Relaxed structures: BaSi2

In BaSi2, one Ba atom in 8 was replaced by Sc, Y or Eu. All runs used one cell of 24 atoms, in which the atoms and the lattice relaxed.

BaSi2 (P4332), relaxed in HISS (our DFT code):
{"group": "P4_332", "cell": {"a": 6.699}, "sites": [["Ba", "4b", 0.125, 0.875, 0.375], ["Si", "8c", 0.082, 0.418, 0.582]]}

Sc substituting for Ba in BaSi2 (P4332), 1 in 8, relaxed in PBEsol (our DFT code):
{"group": "R32", "cell": {"a": 9.294, "c": 22.925}, "sites": [["Ba", "3b", 0, 0, 0.5], ["Ba", "18f", 0.0026, 0.2503, 0.2489], ["Sc", "3a", 0, 0, 0], ["Si", "6c", 0, 0, 0.1254], ["Si", "6c", 0, 0, 0.352], ["Si", "18f", 0.0421, 0.5957, 0.2999], ["Si", "18f", 0.0526, 0.6093, 0.7988]]}

Sc substituting for Ba in BaSi2 (P4332), 1 in 8, relaxed in N12 (VASP):
{"group": "R32", "cell": {"a": 9.11, "c": 22.656}, "sites": [["Ba", "3b", 0, 0, 0.5], ["Ba", "18f", 0.0034, 0.2503, 0.249], ["Sc", "3a", 0, 0, 0], ["Si", "6c", 0, 0, 0.1247], ["Si", "6c", 0, 0, 0.3537], ["Si", "18f", 0.0409, 0.5953, 0.2997], ["Si", "18f", 0.0538, 0.6121, 0.7983]]}

Sc substituting for Ba in BaSi2 (P4332), 1 in 8, relaxed in r2SCAN (our DFT code):
{"group": "R32", "cell": {"a": 9.412, "c": 23.122}, "sites": [["Ba", "3b", 0, 0, 0.5], ["Ba", "18f", 0.0027, 0.251, 0.249], ["Sc", "3a", 0, 0, 0], ["Si", "6c", 0, 0, 0.1254], ["Si", "6c", 0, 0, 0.3524], ["Si", "18f", 0.0432, 0.5983, 0.2997], ["Si", "18f", 0.0539, 0.6115, 0.7985]]}

Y substituting for Ba in BaSi2 (P4332), 1 in 8, relaxed in PBEsol (our DFT code):
{"group": "R32", "cell": {"a": 9.316, "c": 22.992}, "sites": [["Ba", "3b", 0, 0, 0.5], ["Ba", "18f", 0.0051, 0.2511, 0.2488], ["Si", "6c", 0, 0, 0.1343], ["Si", "6c", 0, 0, 0.352], ["Si", "18f", 0.0445, 0.5977, 0.3001], ["Si", "18f", 0.053, 0.6096, 0.7983], ["Y", "3a", 0, 0, 0]]}

Y substituting for Ba in BaSi2 (P4332), 1 in 8, relaxed in N12 (VASP):
{"group": "R32", "cell": {"a": 9.156, "c": 22.63}, "sites": [["Ba", "3b", 0, 0, 0.5], ["Ba", "18f", 0.0054, 0.2512, 0.2488], ["Si", "6c", 0, 0, 0.1338], ["Si", "6c", 0, 0, 0.3532], ["Si", "18f", 0.0451, 0.5989, 0.2999], ["Si", "18f", 0.0543, 0.6121, 0.7979], ["Y", "3a", 0, 0, 0]]}

Y substituting for Ba in BaSi2 (P4332), 1 in 8, relaxed in r2SCAN (our DFT code):
{"group": "R32", "cell": {"a": 9.434, "c": 23.181}, "sites": [["Ba", "3b", 0, 0, 0.5], ["Ba", "18f", 0.0048, 0.251, 0.2488], ["Si", "6c", 0, 0, 0.1335], ["Si", "6c", 0, 0, 0.3525], ["Si", "18f", 0.0453, 0.5998, 0.2998], ["Si", "18f", 0.0541, 0.6113, 0.7982], ["Y", "3a", 0, 0, 0]]}

Eu substituting for Ba in BaSi2 (P4332), 1 in 8, spin-polarized, relaxed in PBEsol (our DFT code):
{"group": "R32", "cell": {"a": 9.351, "c": 23.041}, "sites": [["Ba", "3b", 0, 0, 0.5], ["Ba", "18f", 0.0026, 0.2502, 0.2497], ["Eu", "3a", 0, 0, 0], ["Si", "6c", 0, 0, 0.1419], ["Si", "6c", 0, 0, 0.3528], ["Si", "18f", 0.0478, 0.6013, 0.2996], ["Si", "18f", 0.0534, 0.6081, 0.7986]]}

Eu substituting for Ba in BaSi2 (P4332), 1 in 8, spin-polarized, relaxed in r2SCAN (our DFT code):
{"group": "R32", "cell": {"a": 9.467, "c": 23.299}, "sites": [["Ba", "3b", 0, 0, 0.5], ["Ba", "18f", 0.0022, 0.2505, 0.2499], ["Eu", "3a", 0, 0, 0], ["Si", "6c", 0, 0, 0.1422], ["Si", "6c", 0, 0, 0.3534], ["Si", "18f", 0.0491, 0.604, 0.2993], ["Si", "18f", 0.0548, 0.6099, 0.7985]]}

Eu substituting for Ba in BaSi2 (P4332), 1 in 8, spin-polarized, relaxed in HISS (our DFT code):
{"group": "R32", "cell": {"a": 9.425, "c": 23.131}, "sites": [["Ba", "3a", 0, 0, 0], ["Ba", "18f", 0.0011, 0.2501, 0.75], ["Eu", "3b", 0, 0, 0.5], ["Si", "6c", 0, 0, 0.1465], ["Si", "6c", 0, 0, 0.3563], ["Si", "18f", 0.0504, 0.6051, 0.7991], ["Si", "18f", 0.0546, 0.6092, 0.2987]]}
